Tetragonal ScBiTe from first principles

This crystal was built from ScAsTe (P4/nmm) by replacing As by Bi.

We optimised the atoms and lattice with plane-wave r2SCAN in our DFT code, keeping the symmetry. For comparison we relaxed it with the hybrid HSE06 (our DFT code), PBEsol (our DFT code) and the machine-learned potential PET-OMAD-S.

Computing times, on virtual CPUs of a shared AMD EPYC server
Method | k-points | One run
r2SCAN (our DFT code) | 9×9×4 | 54 s on 1 CPU
r2SCAN (VASP) | 9×9×4 | not given
PBEsol (our DFT code) | 9×9×4 | 24 s on 1 CPU
r2SCAN+SOC (our DFT code) | 9×9×4 | 40 s on 2 CPUs
SCAN+rVV10 (VASP) | 9×9×4 | not given
HISS (our DFT code) | 9×9×4 | 36 s on 8 CPUs
HSE06 (our DFT code) | 9×9×4 | 29 s on 8 CPUs
PET-OMAD-S | n/a | under 1 s on 1 CPU
One run is the wall time to compute the 6-atom cell from scratch, at fixed geometry with those k-points, plus any analysis of its bands, orbitals and charges, which differs between methods.

The crystal is tetragonal, P4/nmm (No. 129, origin choice 1), with a = 4.295 Å, c = 8.916 Å. Its sites are Sc 2c (1/2, 0, 0.286); Bi 2a (0, 0, 0); Te 2c (0, 1/2, 0.377).

Property | r2SCAN | HSE06 | PBEsol | PET-OMAD-S
Formation energy (eV/atom) | −0.852 | −0.875 | −0.784 | −0.789
Volume per atom (Å³) | 27.41 | 27.00 | 26.36 | 26.37
Bulk modulus (GPa) | 62 | 65 | 65 | 63
Shear modulus (GPa) | 27 | 28 | 30 | 29
Debye temperature from elasticity (K) | 206 | 211 | 215 | 213
Highest TO phonon at Γ (cm⁻¹) | n/a | 201 | 204 | 201

It has no band gap in r2SCAN. It has none in HISS or HSE06 either.

At 0 K, PBEsol finds no imaginary vibration at the zone centre, though PET-OMAD-S finds a vibration that is very soft or unstable.